Y2Ag2V3O10 (I4/mmm)

The starting structure is that of Li2La2Ti3O10 (I4/mmm), with Ti replaced by V, La replaced by Y, and Li replaced by Ag.

Method
VASP relaxed the atoms and the lattice in PBE+U, with PBE PAW potentials (O, V_pv, Y_sv, Ag), a 520 eV cutoff, Gaussian smearing of 0.05 eV, U = 3.25 eV on V d and 6×6×6 k-points along the computed cell's own vectors. r2SCAN was run once at that geometry, with no U, from the same starting spins. The spins are collinear and spin–orbit coupling is left out, so no moment has an orbital part. An atom's moment is the part within a sphere round it, so the atoms' moments needn't add up to the cell's. In a test, such moments on V to Ni lay typically 0.2 to 0.4 μB from measured ordered moments. In a test, a search of spin orders like the one below ended with antiparallel spins for three in four known antiferromagnets, and with parallel ones for seven in eight ferromagnets.

Computing times, on virtual CPUs of a shared server
Method | k-points | Work | Runs | Total CPU time
PBE+U (VASP) | 6×6×6 | 1 cell of 17 atoms, relaxed | 6 | 5.4 h
r2SCAN (VASP) | 6×6×6 | 1 cell of 17 atoms, fixed geometry | 1 | 69 min
A total includes any relaxation, mostly from another method's geometry, and further runs for band edges, spin states, other properties or references, whose cells and meshes can differ.

A machine-learned potential finds that the relaxed structure, once disturbed, distorts and gains about 72 meV per atom or more. In a metal, r2SCAN tends to overstate moments. The PBE+U formation energy is against the pure elements, each relaxed by the same method but with no U on V. It includes the fitted corrections of Wang et al. (2021) that the Materials Project uses: −0.687 eV for each O and −1.700 eV for each V. In a test on known compounds, such values lay typically 0.05 eV per atom from measured enthalpies, and over 0.18 in one case of ten. It doesn't show whether the crystal is stable against other compounds.

Structure
The crystal is tetragonal (I4/mmm). Its 17-atom cell in extended XYZ format, in Å:
17
Lattice="0 -3.8594 0 -3.8594 0 0 1.9297 -1.9297 -14.5389" pbc="T T T"
O 0 -1.93 -3.499
O 0 -3.859 -5.729
O -1.93 -1.93 -8.81
O 0 -1.93 0
O -1.93 -3.859 -3.499
O -1.93 0 0
O 0 -3.859 -1.836
O -1.93 -1.93 -12.703
O 0 -1.93 -11.04
O -1.93 -3.859 -11.04
V -1.93 -1.93 -10.564
V 0 -3.859 -3.975
V 0 0 0
Y -1.93 -1.93 -2.147
Y 0 -3.859 -12.391
Ag 0 -1.93 -7.269
Ag -1.93 -3.859 -7.269

Spin moments in μB, in the same order of atoms:
PBE+U: 0.00 −0.06 −0.06 −0.01 0.00 −0.01 −0.03 −0.03 0.00 0.00 1.03 1.03 0.64 0.02 0.02 0.00 0.00
r2SCAN: 0.01 −0.09 −0.09 0.01 0.01 0.01 −0.04 −0.04 0.01 0.01 0.97 0.97 0.59 0.02 0.02 0.00 0.00

Results
Property | Method and value
Net spin moment of the 17-atom cell | PBE+U gives 2.64 μB, r2SCAN gives 2.50 μB
Formation energy | PBE+U gives −2.448 eV/atom
Volume | PBE+U gives 12.74 Å³ per atom

In PBE+U the state given has parallel spins, and no gap or one of under 0.1 eV. Its spins started with sizes of 3 μB on V. The crystal was first relaxed from a start with parallel spins, and two other patterns of signs were then tried at that geometry. The first state is the one given. The nearest other had antiparallel spins that don't cancel, with a net moment of 0.58 μB for this cell, and lay within 1 meV per atom of V of it, above or below. So small a difference leaves the true order open. The relaxation kept the symmetry of the atoms and their starting spins. Any distortions of under 0.02 Å were then averaged out.